Relaxed structures: SnGeTe2

Films of SnGeTe2 with (110) faces were cut to different thicknesses. Each has the bulk's composition, and bare surfaces. Indices refer to the conventional cell of the ordered crystal (P4/mmm). On the cubic axes of the simpler crystal in which Ge and Sn aren't told apart, (110) is of the type {100}. The in-plane lattice was held at the bulk's, and all atoms relaxed.

The (110) surface of SnGeTe2 (P4/mmm), 6.1 Å film, relaxed in PBEsol (GPAW):
8
Lattice="6.0991 0 0 0 6.0939 0 0 0 16.054" pbc="T T F"
Te 3.05 3.047 6.413
Te 0 0 6.558
Sn 3.05 0 6.76
Ge 0 3.047 6.819
Ge 0 0 9.235
Sn 3.05 3.047 9.294
Te 0 3.047 9.496
Te 3.05 0 9.641

The (110) surface of SnGeTe2 (P4/mmm), 9.2 Å film, relaxed in PBEsol (GPAW):
12
Lattice="6.0991 0 0 0 6.0939 0 0 0 19.108" pbc="T T F"
Sn 3.05 0 6.541
Te 3.05 3.047 6.497
Te 0 0 6.664
Ge 0 3.047 6.766
Ge 0 0 9.554
Te 3.05 0 9.554
Te 0 3.047 9.554
Sn 3.05 3.047 9.554
Ge 0 3.047 12.342
Te 0 0 12.444
Sn 3.05 0 12.567
Te 3.05 3.047 12.611

The (110) surface of SnGeTe2 (P4/mmm), 12.2 Å film, relaxed in PBEsol (GPAW):
16
Lattice="6.0991 0 0 0 6.0939 0 0 0 22.162" pbc="T T F"
Te 3.05 3.047 6.38
Te 0 0 6.599
Sn 3.05 0 6.636
Ge 0 3.047 6.816
Ge 0 0 9.331
Sn 3.05 3.047 9.343
Te 0 3.047 9.544
Te 3.05 0 9.566
Te 0 0 12.618
Te 3.05 3.047 12.596
Sn 3.05 0 12.819
Ge 0 3.047 12.831
Ge 0 0 15.346
Sn 3.05 3.047 15.526
Te 0 3.047 15.563
Te 3.05 0 15.782

The (110) surface of SnGeTe2 (P4/mmm), 15.3 Å film, relaxed in PBEsol (GPAW):
20
Lattice="6.0991 0 0 0 6.0939 0 0 0 25.216" pbc="T T F"
Te 3.05 3.047 6.443
Sn 3.05 0 6.535
Te 0 0 6.705
Ge 0 3.047 6.846
Sn 3.05 3.047 9.445
Ge 0 0 9.5
Te 3.05 0 9.5
Te 0 3.047 9.606
Te 0 0 12.608
Sn 3.05 0 12.608
Ge 0 3.047 12.608
Te 3.05 3.047 12.608
Te 0 3.047 15.61
Ge 0 0 15.716
Te 3.05 0 15.716
Sn 3.05 3.047 15.771
Ge 0 3.047 18.37
Te 0 0 18.511
Sn 3.05 0 18.681
Te 3.05 3.047 18.773
